Relaxed structures: In3GaN4

The crystal structure of In3GaN4 was changed from Pm to P3m1 or P63mc. The composition was held, and the atoms and the lattice relaxed within each structure's symmetry.

In3GaN4 (P63mc), relaxed in PBEsol (VASP):
{"group": "P6_3mc", "cell": {"a": 6.892, "c": 5.586}, "sites": [["Ga", "2b", "1/3", "2/3", 0.9995], ["In", "6c", 0.1695, 0.339, 0.4983], ["N", "2b", "1/3", "2/3", 0.347], ["N", "6c", 0.177, 0.3539, 0.8862]]}
